Crystal record: Ta3AsS6 (P21/m)

Ta3AsS6 was built from Sb3AsS6 (P21/m) by replacing Sb by Ta.

rev-vdW-DF2: plane-wave DFT (VASP), gave the structure
r2SCAN+D3(BJ): meta-GGA DFT (VASP), at the rev-vdW-DF2 geometry
mTASK: meta-GGA DFT (VASP), at the rev-vdW-DF2 geometry

Computing times, on virtual CPUs of a shared Intel Xeon server
Method | k-points | One run
rev-vdW-DF2 (VASP) | 3×8×3 | 2.8 min on 12 CPUs
r2SCAN+D3(BJ) (VASP) | 3×8×3 | 4.9 min on 6 CPUs
mTASK (VASP) | 3×8×3 | 5.5 min on 6 CPUs
HSE06+D3(BJ) (VASP) | 2×5×2 | 61 min on 16 CPUs
One run is the wall time to compute the 20-atom cell from scratch, at fixed geometry with those k-points, plus any analysis of its bands, orbitals and charges, which differs between methods.

The cell's proportions changed by 34% as it relaxed. The formation energy's elemental references include the S8 molecule. mTASK is a more strongly nonlocal form of the meta-GGA TASK, made for the gaps of low-dimensional materials. The density of states is a broadened average over interpolated bands, and can be 20% or more from the value at the Fermi level itself.

Monoclinic, P21/m (No. 11), with a = 10.929 Å, b = 3.433 Å, c = 11.165 Å, β = 117.1°
S 2e (0.3157, 3/4, 0.3704), 2e (0.1610, 1/4, 0.0435), 2e (0.5307, 1/4, 0.2733), 2e (0.6163, 3/4, 0.1011), 2e (0.1819, 1/4, 0.5682), 2e (0.0064, 3/4, 0.7436)
As 2e (0.3250, 3/4, 0.0188)
Ta 2e (0.0657, 3/4, 0.1419), 2e (0.7606, 1/4, 0.2561), 2e (0.4254, 1/4, 0.5526)

Property | Method and value
Formation energy (eV/atom) | rev-vdW-DF2 gives −0.787
Volume per atom (Å³) | rev-vdW-DF2 gives 18.65
Density of states within 0.4 eV of E_F (states/eV per atom) | rev-vdW-DF2 gives 0.45, r2SCAN+D3(BJ) gives 0.41, mTASK gives 0.34

It has no band gap in rev-vdW-DF2, and the states at the Fermi level are mainly Ta d and S p.